Relaxed structures: CdZnSeTe

One point defect at a time was put into CdZnSeTe: Te-on-Se antisite; Cd vacancy. The perfect cell has 28 atoms. Its lattice was held, and the atoms relaxed.

A neutral Te-on-Se antisite in CdZnSeTe (R3m), 28-atom cell, relaxed in PBE:
{"group": "R3", "cell": {"a": 11.581, "c": 21.401}, "sites": [["Cd", "3a", 0, 0, 0.2465], ["Cd", "9b", 0.05, 0.8004, 0.9149], ["Cd", "9b", 0.1399, 0.4281, 0.2456], ["Se", "9b", 0.0448, 0.8101, 0.5371], ["Se", "9b", 0.1438, 0.4312, 0.8696], ["Te", "3a", 0, 0, 0.3797], ["Te", "3a", 0, 0, 0.8706], ["Te", "9b", 0.0483, 0.8085, 0.0474], ["Te", "9b", 0.1411, 0.4263, 0.3783], ["Zn", "3a", 0, 0, 0.7477], ["Zn", "9b", 0.0479, 0.8103, 0.4217], ["Zn", "9b", 0.1434, 0.4283, 0.7539]]}

A neutral Cd vacancy in CdZnSeTe (R3m), 28-atom cell, spin-polarized, relaxed in PBE:
{"group": "R3", "cell": {"a": 11.581, "c": 21.401}, "sites": [["Cd", "9b", 0.0585, 0.8127, 0.6238], ["Cd", "9b", 0.1341, 0.4203, 0.9574], ["Se", "3a", 0, 0, 0.5846], ["Se", "9b", 0.0466, 0.8087, 0.2516], ["Se", "9b", 0.1558, 0.4458, 0.5871], ["Te", "3a", 0, 0, 0.0877], ["Te", "9b", 0.0472, 0.8099, 0.7596], ["Te", "9b", 0.1423, 0.4274, 0.0932], ["Zn", "3a", 0, 0, 0.4693], ["Zn", "9b", 0.0446, 0.8132, 0.1359], ["Zn", "9b", 0.1418, 0.4279, 0.474]]}
